Crystal record: Mg2CrP2O9 (Iba2)

The starting structure is that of Zn2VP2O9 (I4cm), with V replaced by Cr, and Zn replaced by Mg.

Method
VASP relaxed the atoms and the lattice in PBE+U, with PBE PAW potentials (O, Mg, P, Cr_pv), a 520 eV cutoff, Gaussian smearing of 0.05 eV, U = 3.7 eV on Cr d and 4×4×4 k-points along the computed cell's own vectors. r2SCAN was run once at that geometry, with no U, from the same starting spins. Its potential for Cr has the 3p shell in the core. The spins are collinear and spin–orbit coupling is left out, so no moment has an orbital part. An atom's moment is the part within a sphere round it, so the atoms' moments needn't add up to the cell's. In a test, such moments on V to Ni lay typically 0.2 to 0.4 μB from measured ordered moments. In a test, a search of spin orders like the one below ended with antiparallel spins for three in four known antiferromagnets, and with parallel ones for seven in eight ferromagnets.

Computing times, on virtual CPUs of a shared Intel Xeon server
Method | k-points | Work | Runs | Total CPU time
PBE+U (VASP) | 4×4×4 | 1 cell of 28 atoms, relaxed | 18 | 18 h
r2SCAN (VASP) | 4×4×4 | 1 cell of 28 atoms, fixed geometry | 1 | 3.8 h
A total includes any relaxation, mostly from another method's geometry, and further runs for band edges, spin states, other properties or references, whose cells and meshes can differ.

The PBE+U formation energy is against the pure elements, each relaxed by the same method but with no U on Cr. It includes the fitted corrections of Wang et al. (2021) that the Materials Project uses: −0.687 eV for each O and −1.999 eV for each Cr. In a test on known compounds, such values lay typically 0.05 eV per atom from measured enthalpies, and over 0.18 in one case of ten. It doesn't show whether the crystal is stable against other compounds.

Structure
The crystal is orthorhombic, Iba2 (No. 45), with a = 8.973 Å, b = 8.999 Å, c = 9.198 Å. These and the sites are of the conventional cell, and the computed one has 28 atoms.

Element | Site | Position | Spin moment in PBE+U (μB) | Spin moment in r2SCAN (μB)
O | 4a | 0, 0, 0.4374 | −0.22 | −0.17
O | 8c | 0.3979, 0.1025, 0.2303 | 0.00 | 0.00
O | 8c | 0.1340, 0.1706, 0.1594 | −0.02 | −0.01
O | 8c | 0.3223, 0.3622, 0.1526 | −0.01 | 0.00
O | 8c | 0.1591, 0.3506, 0.4651 | 0.00 | 0.00
Mg | 8c | 0.1193, 0.3807, 0.2638 | 0.00 | 0.00
P | 8c | 0.3048, 0.1916, 0.1187 | 0.00 | 0.00
Cr | 4a | 0, 0, 0.1173 | 2.24 | 2.12

Results
Property | Method and value
Net spin moment of the 28-atom cell | PBE+U gives 4.00 μB, r2SCAN gives 4.00 μB
Formation energy | PBE+U gives −2.734 eV/atom
Volume | PBE+U gives 13.26 Å³ per atom

In PBE+U the state given has parallel spins, and a gap at the computed k-points. Its spins started with sizes of 4 μB on Cr. The crystal was first relaxed from a start with parallel spins, and one other pattern of signs was then tried at that geometry. The first state was taken further. The other had antiparallel spins that cancel, and lay 47 meV per atom of Cr above it. An order that wasn't tried may lie lower. While the symmetry was kept, the lowest of these states had partly filled d levels and no gap. So it was relaxed again with no symmetry, which lets the d orbitals fill otherwise. That lowered it by 12 meV per atom, and gave the structure and values here. The orders weren't compared again. Any distortions of under 0.02 Å were then averaged out. The crystal started in the space group I4cm and ended in Iba2. That change may belong to this one state at 0 K, and need not be seen in a sample.